Relaxed structures: LaFePtSi2

In LaFePtSi2, every Si atom was replaced by Ga, Ge or Sn. Each began in the structure of LaFePtSi2, and the atoms and the lattice relaxed within its symmetry.

LaFePtGe2 (I-4m2), held on the lattice of LaFePtSi2, relaxed in PBE (VASP):
{"group": "I-4m2", "cell": {"a": 4.088, "c": 10.309}, "sites": [["Fe", "2d", 0, 0.5, 0.75], ["Ge", "4e", 0, 0, 0.3762], ["La", "2a", 0, 0, 0], ["Pt", "2c", 0, 0.5, 0.25]]}
